Relaxed structures: Pb2SeS

Films of Pb2SeS with (110) faces were cut to different thicknesses. Each has the bulk's composition, and bare surfaces. Indices refer to the conventional cell of the ordered crystal (P4/mmm). On the cubic axes of the simpler crystal in which S and Se aren't told apart, (110) is of the type {100}. The in-plane lattice was held at the bulk's, and all atoms relaxed.

The (110) surface of Pb2SeS (P4/mmm), 6.1 Å film, relaxed in PBE (GPAW):
8
Lattice="6.1088 0 0 0 6.1081 0 0 0 16.0606" pbc="T T F"
Pb 3.054 0 6.65
Pb 0 3.054 6.593
Se 0 0 6.661
S 3.054 3.054 6.736
S 3.054 0 9.325
Se 0 3.054 9.4
Pb 3.054 3.054 9.411
Pb 0 0 9.468

The (110) surface of Pb2SeS (P4/mmm), 9.2 Å film, relaxed in PBE (GPAW):
12
Lattice="6.1088 0 0 0 6.1081 0 0 0 19.1212" pbc="T T F"
Se 0 0 6.528
Pb 0 3.054 6.585
Pb 3.054 0 6.706
S 3.054 3.054 6.653
Pb 0 0 9.561
S 3.054 0 9.561
Se 0 3.054 9.561
Pb 3.054 3.054 9.561
Pb 3.054 0 12.415
Pb 0 3.054 12.536
S 3.054 3.054 12.468
Se 0 0 12.593

The (110) surface of Pb2SeS (P4/mmm), 12.2 Å film, relaxed in PBE (GPAW):
16
Lattice="6.1088 0 0 0 6.1081 0 0 0 22.1818" pbc="T T F"
Se 0 0 6.513
Pb 0 3.054 6.54
Pb 3.054 0 6.615
S 3.054 3.054 6.671
S 3.054 0 9.33
Pb 0 0 9.395
Se 0 3.054 9.396
Pb 3.054 3.054 9.398
Se 0 0 12.786
Pb 3.054 0 12.784
Pb 0 3.054 12.787
S 3.054 3.054 12.852
S 3.054 0 15.511
Pb 0 0 15.641
Pb 3.054 3.054 15.567
Se 0 3.054 15.669
